Computed properties of LiFe2ZnAs2 (P4mm)

The starting structure is that of LiFeAs (P4/nmm), with 1/2 of the Li replaced by Zn in one ordered arrangement.

Method
We optimised the atoms and lattice with plane-wave PBE in our DFT code, keeping the symmetry. We then ran SCAN (GPAW) on the result. For comparison we relaxed it with the machine-learned potential MACE-MPA-0 and PBEsol (GPAW).

Computing times, on virtual CPUs of a shared Intel Xeon (Granite Rapids) server
Method | k-points | One run
PBE (our DFT code) | 9×9×6 | not given
PBEsol (GPAW) | 9×9×6 | 92 s on 2 CPUs
SCAN (GPAW) | 9×9×6 | 3.6 min on 2 CPUs
MACE-MPA-0 | n/a | under 1 s on 1 CPU
One run is the wall time to compute the 6-atom cell from scratch, at fixed geometry with those k-points, plus any analysis of its bands, orbitals and charges, which differs between methods.

The density of states is a broadened average over interpolated bands, and can be 20% or more from the value at the Fermi level itself. The properties listed below are for a state with no moment on Fe.

Properties
Formation energy (eV/atom): PBE gives −0.264, MACE-MPA-0 gives −0.269, PBEsol gives −0.292
Volume per atom (Å³): PBE gives 14.35, MACE-MPA-0 gives 14.43, PBEsol gives 13.85
Bulk modulus (GPa): PBE gives 96, MACE-MPA-0 gives 91
Density of states at E_F (states/eV per atom): PBE gives 0.54, SCAN gives 0.46, PBEsol gives 0.57
Shear modulus (GPa): PBE gives 51, MACE-MPA-0 gives 36
Highest phonon at Γ (cm⁻¹): PBE gives 397, MACE-MPA-0 gives 387

It has no band gap in PBE, and the states at the Fermi level are mainly Fe d.

Stability
At 0 K, PBE finds no imaginary vibration at the zone centre.

Structure
{"space_group": "P4mm (No. 99)", "abc_angstrom": [3.88, 3.88, 5.719], "angles": [90, 90, 90], "sites": [["Li", "1a", 0, 0, 0.1805], ["Fe", "2c", 0, 0.5, 0.502], ["Zn", "1b", 0.5, 0.5, 0.8193], ["As", "1b", 0.5, 0.5, 0.2638], ["As", "1a", 0, 0, 0.7323]]}